Crystal record: MoW2Al6 (C222)

MoW2Al6 was built from TaW2Al6 (C222; itself made from WAl2 by substitution) by replacing Ta by Mo.

We optimised the atoms and lattice with plane-wave r2SCAN in VASP, keeping the symmetry. We then ran the hybrid HSE06 (VASP) on the result. For comparison we relaxed it with the machine-learned potential PET-MAD-S 1.6 and LDA (GPAW).

Computing times, on virtual CPUs of a shared Intel Xeon server
Method | k-points | One run
r2SCAN (VASP) | 7×7×5 | not given
LDA (GPAW) | 7×7×5 | 2.2 min on 2 CPUs
OFR2 (VASP) | 7×7×5 | not given
r2SCAN+rVV10 (VASP) | 7×7×5 | not given
HSE06 (VASP) | 8×8×6 | not given
PET-MAD-S 1.6 | n/a | under 1 s on 1 CPU
PBEsol+DMFT (w2dynamics) | 8×8×6 | not given
One run is the wall time to compute the 9-atom cell from scratch, at fixed geometry with those k-points, plus any analysis of its bands, orbitals and charges, which differs between methods. HSE06 (VASP) takes its exact exchange from every second k-point along each axis. DMFT's k-points and times are for primitive cells, which can have fewer atoms, and one run covers its bands and all the iterations of its loop.

A machine-learned potential finds that this structure, once disturbed, distorts and gains at least 38 meV per atom. Optical values are for the mean permittivity over polarisations, from direct transitions, broadened by 0.1 eV or more, and lack excitons, local fields and phonons. They have a k-mesh of their own (12×12×8), which can leave them a few per cent off. Free electrons have Gaussian fillings of 0.2 eV here, and an assumed damping of 0.1 eV. In tests on known metals, the reflectance of orange or red light was typically 5 points off, but up to 30 in coloured ones such as copper and gold. In tests on known crystals, the index and extinction at 193 nm were typically 0.1 off, and at times 0.6. HSE06 tends to make a metal's bands too wide and its moments too large, so a GGA is often nearer to measurement. The density of states is a broadened average over interpolated bands, and can be 20% or more from the value at the Fermi level itself.

Formation energy (eV/atom): r2SCAN gives −0.084, PET-MAD-S 1.6 gives −0.113, LDA gives −0.070
Volume per atom (Å³): r2SCAN gives 15.18, PET-MAD-S 1.6 gives 15.15, LDA gives 14.79
Reflectance at 589 nm (%): r2SCAN gives 48.5, LDA gives 45.2
Refractive index at 589 nm: r2SCAN gives 2.31, LDA gives 2.13
Extinction coefficient at 193 nm: r2SCAN gives 3.09, LDA gives 3.18
Density of states at E_F (states/eV per atom): r2SCAN gives 0.67, HSE06 gives 0.52, LDA gives 0.70

It has no band gap in r2SCAN, and the states at the Fermi level are mainly W d and Mo d. It has none in HSE06 either. The force field EAM disagrees on the volume per atom, giving 16.46 Å³. Dynamical mean-field theory (PBEsol+DMFT in w2dynamics; U = 3.2 eV and J = 0.53 eV on Mo d) describes the paramagnet at 600 K. Such results depend on U and J. The paramagnet is a Fermi liquid. It has a mass enhancement of 1.0 and no large unscreened d moment.

At 0 K, PET-MAD-S 1.6 finds it unstable, with imaginary vibration at the zone centre (down to 107i cm⁻¹).

The crystal is orthorhombic, C222 (No. 21), with a = 4.813 Å, b = 8.388 Å, c = 6.766 Å. Its sites are Al 8l (0.253, 0.083, 0.331), 4g (0, 0.171, 0); Mo 2b (0, 1/2, 0); W 4k (1/4, 1/4, 0.662).